Relaxed structures: GeBi2Te4

In strained GeBi2Te4, one Bi atom in 8 (site 1 of 2) was replaced by Sn or Pb. All runs used one cell of 28 atoms, in which the atoms and the lattice normal to the strained plane relaxed.

GeBi2Te4 (R3m), under -1.5% of biaxial strain in the (0001) plane (on the ordered crystal's own axes), relaxed in rVV10:
{"group": "R3m", "cell": {"a": 4.357, "c": 42.98}, "sites": [["Bi", "3a", 0, 0, 0.4291], ["Bi", "3a", 0, 0, 0.9966], ["Ge", "3a", 0, 0, 0.5688], ["Te", "3a", 0, 0, 0.1373], ["Te", "3a", 0, 0, 0.2874], ["Te", "3a", 0, 0, 0.7117], ["Te", "3a", 0, 0, 0.8692]]}

Sn substituting for Bi (site 1 of 2) in GeBi2Te4 (R3m), under -1.5% of biaxial strain in the (0001) plane (on the ordered crystal's own axes), 1 in 8, relaxed in rVV10:
{"group": "R3m", "cell": {"a": 8.713, "c": 42.857}, "sites": [["Bi", "3a", 0, 0, 0.5], ["Bi", "9b", 0.0009, 0.5005, 0.5039], ["Bi", "9b", 0.1673, 0.3345, 0.4037], ["Ge", "3a", 0, 0, 0.9303], ["Ge", "9b", 0.1673, 0.3345, 0.265], ["Sn", "3a", 0, 0, 0.0701], ["Te", "3a", 0, 0, 0.2133], ["Te", "3a", 0, 0, 0.3623], ["Te", "3a", 0, 0, 0.6316], ["Te", "3a", 0, 0, 0.7884], ["Te", "9b", 0.0006, 0.5003, 0.6309], ["Te", "9b", 0.002, 0.501, 0.7887], ["Te", "9b", 0.0024, 0.5012, 0.213], ["Te", "9b", 0.1681, 0.3361, 0.6961]]}

Pb substituting for Bi (site 1 of 2) in GeBi2Te4 (R3m), under -1.5% of biaxial strain in the (0001) plane (on the ordered crystal's own axes), 1 in 8, relaxed in rVV10:
{"group": "R3m", "cell": {"a": 8.713, "c": 42.989}, "sites": [["Bi", "3a", 0, 0, 0.5023], ["Bi", "9b", 0.0003, 0.5001, 0.5034], ["Bi", "9b", 0.1681, 0.3362, 0.4031], ["Ge", "3a", 0, 0, 0.9309], ["Ge", "9b", 0.1671, 0.3341, 0.2647], ["Pb", "3a", 0, 0, 0.0717], ["Te", "3a", 0, 0, 0.2129], ["Te", "3a", 0, 0, 0.3622], ["Te", "3a", 0, 0, 0.6307], ["Te", "3a", 0, 0, 0.7882], ["Te", "9b", 0.0019, 0.501, 0.3621], ["Te", "9b", 0.1667, 0.3334, 0.9642], ["Te", "9b", 0.1667, 0.3334, 0.5465], ["Te", "9b", 0.1681, 0.3361, 0.1229]]}
